Relaxed structures: FeBN2

In FeBN2, every Fe atom was replaced by Co or Ni. Each began in the structure of FeBN2, and the atoms and the lattice relaxed within its symmetry.

CoBN2 (P-6m2), unstable to distortion according to a learned potential, relaxed in rev-vdW-DF2 (VASP):
{"group": "P-6m2", "cell": {"a": 2.822, "c": 6.25}, "sites": [["B", "1a", 0, 0, 0], ["Co", "1b", 0, 0, 0.5], ["N", "1d", "1/3", "2/3", 0.5], ["N", "1e", "2/3", "1/3", 0]]}

NiBN2 (P-6m2), held on the lattice of FeBN2, spin-polarized, relaxed in rev-vdW-DF2 (VASP):
{"group": "P-6m2", "cell": {"a": 2.822, "c": 6.191}, "sites": [["B", "1a", 0, 0, 0], ["N", "1d", "1/3", "2/3", 0.5], ["N", "1e", "2/3", "1/3", 0], ["Ni", "1b", 0, 0, 0.5]]}
